Crystal record: Ta4Te5Se3 (Cm)

Ta4Te5Se3 was derived from TaSe2 (P-3m1) by replacing 62.5% of the Se by Te in an ordered pattern.

How was it computed?
The geometry is from r2SCAN+D3(BJ) (500 eV cutoff) under symmetry constraints. Values from the hybrid HSE06+D3(BJ) and rVV10 follow a separate relaxation.

Computing times, on virtual CPUs of a shared AMD EPYC server
Method | k-points | One run
r2SCAN+D3(BJ) | 5×5×5 | 4 min on 1 CPU
rVV10 | 5×5×5 | 2.8 min on 1 CPU
r2SCAN | 5×5×5 | 2.4 min on 1 CPU
HSEsol | 5×5×5 | 2.6 min on 8 CPUs
HSE06+D3(BJ) | 5×5×5 | 2.1 min on 8 CPUs
One run is the wall time to compute the 12-atom cell from scratch, at fixed geometry with those k-points, plus any analysis of its bands, orbitals and charges, which differs between methods.

A machine-learned potential finds that this structure, once disturbed, distorts and gains at least 13 meV per atom. HSE06+D3(BJ): In tests on layered crystals, this functional made a layer's own lattice about 1% too small, and put the layers about 3% too close. HSE06+D3(BJ) tends to make a metal's bands too wide and its moments too large, so a GGA is often nearer to measurement. The density of states is a broadened average over interpolated bands, and can be 20% or more from the value at the Fermi level itself.

Where are the atoms?
The crystal is monoclinic, Cm (No. 8), with a = 12.475 Å, b = 7.210 Å, c = 6.786 Å, β = 91.5°. Its sites are Te 4b (0.4125, 0.249, 0.727), 2a (0.1640, 0, 0.739), 4b (0.0875, 0.251, 0.273); Se 2a (0.6632, 0, 0.773), 2a (0.8367, 0, 0.241), 2a (0.3359, 0, 0.231); Ta 2a (0.9955, 0, 0.004), 2a (0.4990, 0, 0.001), 4b (0.2529, 0.256, 0.005).

What is known of its stability?
At 0 K, r2SCAN+D3(BJ) finds no imaginary vibration at the zone centre.

What does the calculation predict?
Property | Method and value
Formation energy (eV/atom) | r2SCAN+D3(BJ) gives −0.571, HSE06+D3(BJ) gives −0.585, rVV10 gives −0.405
Volume per atom (Å³) | r2SCAN+D3(BJ) gives 25.42, HSE06+D3(BJ) gives 22.94, rVV10 gives 26.30
Bulk modulus (GPa) | rVV10 gives 37
Density of states within 0.4 eV of E_F (states/eV per atom) | r2SCAN+D3(BJ) gives 0.51, HSE06+D3(BJ) gives 0.43, rVV10 gives 0.58

It has no band gap in r2SCAN+D3(BJ), and the states at the Fermi level are mainly Ta d. It has none in HSEsol or HSE06+D3(BJ) either.